Relaxed structures: RhAl3

In RhAl3, every Rh atom was replaced by Li, Sc or Lu. Each began in the structure of RhAl3, and the atoms and the lattice relaxed within its symmetry.

RhAl3 (Pm-3m), relaxed in PW91 (GPAW):
{"group": "Pm-3m", "cell": {"a": 3.882}, "sites": [["Al", "3c", 0, 0.5, 0.5], ["Rh", "1a", 0, 0, 0]]}

LiAl3 (Pm-3m), relaxed in PW91 (GPAW):
{"group": "Pm-3m", "cell": {"a": 4.036}, "sites": [["Al", "3c", 0, 0.5, 0.5], ["Li", "1a", 0, 0, 0]]}

ScAl3 (Pm-3m), relaxed in PW91 (GPAW):
{"group": "Pm-3m", "cell": {"a": 4.108}, "sites": [["Al", "3c", 0, 0.5, 0.5], ["Sc", "1a", 0, 0, 0]]}

LuAl3 (Pm-3m), relaxed in PW91 (GPAW):
{"group": "Pm-3m", "cell": {"a": 4.193}, "sites": [["Al", "3c", 0, 0.5, 0.5], ["Lu", "1a", 0, 0, 0]]}

ScAl3 (Pm-3m), held on the lattice of RhAl3, relaxed in PBEsol (our DFT code):
{"group": "Pm-3m", "cell": {"a": 3.842}, "sites": [["Al", "3c", 0, 0.5, 0.5], ["Sc", "1a", 0, 0, 0]]}

ScAl3 (Pm-3m), held on the lattice of RhAl3, relaxed in PW91 (GPAW):
{"group": "Pm-3m", "cell": {"a": 3.882}, "sites": [["Al", "3c", 0, 0.5, 0.5], ["Sc", "1a", 0, 0, 0]]}

ScAl3 (Pm-3m), held on the lattice of RhAl3, relaxed in r2SCAN (our DFT code):
{"group": "Pm-3m", "cell": {"a": 3.845}, "sites": [["Al", "3c", 0, 0.5, 0.5], ["Sc", "1a", 0, 0, 0]]}
